Computed properties of HfTiSe4 (P-3m1)

This crystal was modelled from ZrTiS4 (P-3m1) by replacing Zr by Hf, then replacing S by Se.

How was it computed?
PBE+D3(BJ): plane-wave DFT (our DFT code), gave the structure
r2SCAN+rVV10: meta-GGA DFT (VASP), at the PBE+D3(BJ) geometry

Computing times, on virtual CPUs of a shared Intel Xeon (Granite Rapids) server
Method | k-points | One run
PBE+D3(BJ) (our DFT code) | 12×12×3 | 71 s on 1 CPU
r2SCAN+rVV10 (VASP) | 12×12×3 | not given
One run is the wall time to compute the 6-atom cell from scratch, at fixed geometry with those k-points, plus any analysis of its bands, orbitals and charges, which differs between methods.

The density of states is a broadened average over interpolated bands, and can be 20% or more from the value at the Fermi level itself.

Where are the atoms?
The crystal is trigonal (P-3m1). Its primitive cell in POSCAR format:
HfTiSe4
1.0
3.6091 0 0
-1.8045 3.1256 0
0 0 11.9015
Se Ti Hf
4 1 1
Direct
0.6667 0.3333 0.8739
0.6667 0.3333 0.3626
0.3333 0.6667 0.6374
0.3333 0.6667 0.1261
0 0 0
0 0 0.5

What is known of its stability?
At 0 K, PBE+D3(BJ) finds no imaginary vibration at the zone centre.

What does the calculation predict?
Property | Method and value
Formation energy (eV/atom) | PBE+D3(BJ) gives −1.205
Volume per atom (Å³) | PBE+D3(BJ) gives 22.38
Bulk modulus (GPa) | PBE+D3(BJ) gives 39
Density of states at E_F (states/eV per atom) | PBE+D3(BJ) gives 0.20, r2SCAN+rVV10 gives 0.12
Shear modulus (GPa) | PBE+D3(BJ) gives 28
Highest phonon at Γ (cm⁻¹) | PBE+D3(BJ) gives 289

It has no band gap in PBE+D3(BJ), and the states at the Fermi level are mainly Ti d and Se p.